Relaxed structures: CoNi5In2

In CoNi5In2, every Co atom was replaced by Pd or Au. Each began in the structure of CoNi5In2, and the atoms and the lattice relaxed within its symmetry.

CoNi5In2 (I4/mmm), spin-polarized, relaxed in AM05 (VASP):
{"group": "I4/mmm", "cell": {"a": 5.213, "c": 7.35}, "sites": [["Co", "2b", 0, 0, 0.5], ["In", "4c", 0, 0.5, 0], ["Ni", "2a", 0, 0, 0], ["Ni", "8f", 0.25, 0.25, 0.25]]}

CoNi5In2 (I4/mmm), spin-polarized, relaxed in r2SCAN (our DFT code):
{"group": "I4/mmm", "cell": {"a": 5.313, "c": 7.257}, "sites": [["Co", "2b", 0, 0, 0.5], ["In", "4c", 0, 0.5, 0], ["Ni", "2a", 0, 0, 0], ["Ni", "8f", 0.25, 0.25, 0.25]]}

CoNi5In2 (I4/mmm), spin-polarized, relaxed in HSE06 (our DFT code) (doubtful):
{"group": "I4/mmm", "cell": {"a": 5.474, "c": 7.071}, "sites": [["Co", "2b", 0, 0, 0.5], ["In", "4c", 0, 0.5, 0], ["Ni", "2a", 0, 0, 0], ["Ni", "8f", 0.25, 0.25, 0.25]]}

Ni5PdIn2 (I4/mmm), spin-polarized, relaxed in r2SCAN (our DFT code):
{"group": "I4/mmm", "cell": {"a": 5.342, "c": 7.45}, "sites": [["In", "4c", 0, 0.5, 0], ["Ni", "2a", 0, 0, 0], ["Ni", "8f", 0.25, 0.25, 0.25], ["Pd", "2b", 0, 0, 0.5]]}

Ni5PdIn2 (I4/mmm), spin-polarized, relaxed in HSE06 (our DFT code) (doubtful):
{"group": "I4/mmm", "cell": {"a": 5.367, "c": 7.569}, "sites": [["In", "4c", 0, 0.5, 0], ["Ni", "2a", 0, 0, 0], ["Ni", "8f", 0.25, 0.25, 0.25], ["Pd", "2b", 0, 0, 0.5]]}

Ni5AuIn2 (I4/mmm), spin-polarized, relaxed in AM05 (VASP):
{"group": "I4/mmm", "cell": {"a": 5.48, "c": 7.112}, "sites": [["Au", "2b", 0, 0, 0.5], ["In", "4c", 0, 0.5, 0], ["Ni", "2a", 0, 0, 0], ["Ni", "8f", 0.25, 0.25, 0.25]]}

Ni5AuIn2 (I4/mmm), spin-polarized, relaxed in r2SCAN (our DFT code):
{"group": "I4/mmm", "cell": {"a": 5.49, "c": 7.208}, "sites": [["Au", "2b", 0, 0, 0.5], ["In", "4c", 0, 0.5, 0], ["Ni", "2a", 0, 0, 0], ["Ni", "8f", 0.25, 0.25, 0.25]]}

Ni5AuIn2 (I4/mmm), spin-polarized, relaxed in HISS (our DFT code) (doubtful):
{"group": "I4/mmm", "cell": {"a": 5.614, "c": 7.572}, "sites": [["Au", "2b", 0, 0, 0.5], ["In", "4c", 0, 0.5, 0], ["Ni", "2a", 0, 0, 0], ["Ni", "8f", 0.25, 0.25, 0.25]]}

Ni5AuIn2 (I4/mmm), held on the lattice of CoNi5In2, spin-polarized, relaxed in PBEsol (our DFT code):
{"group": "I4/mmm", "cell": {"a": 5.221, "c": 7.347}, "sites": [["Au", "2b", 0, 0, 0.5], ["In", "4c", 0, 0.5, 0], ["Ni", "2a", 0, 0, 0], ["Ni", "8f", 0.25, 0.25, 0.25]]}

Ni5AuIn2 (I4/mmm), held on the lattice of CoNi5In2, spin-polarized, relaxed in r2SCAN (our DFT code):
{"group": "I4/mmm", "cell": {"a": 5.313, "c": 7.257}, "sites": [["Au", "2b", 0, 0, 0.5], ["In", "4c", 0, 0.5, 0], ["Ni", "2a", 0, 0, 0], ["Ni", "8f", 0.25, 0.25, 0.25]]}

Ni5AuIn2 (I4/mmm), held on the lattice of CoNi5In2, spin-polarized, relaxed in HSE06 (our DFT code) (doubtful):
{"group": "I4/mmm", "cell": {"a": 5.473, "c": 7.074}, "sites": [["Au", "2b", 0, 0, 0.5], ["In", "4c", 0, 0.5, 0], ["Ni", "2a", 0, 0, 0], ["Ni", "8f", 0.25, 0.25, 0.25]]}
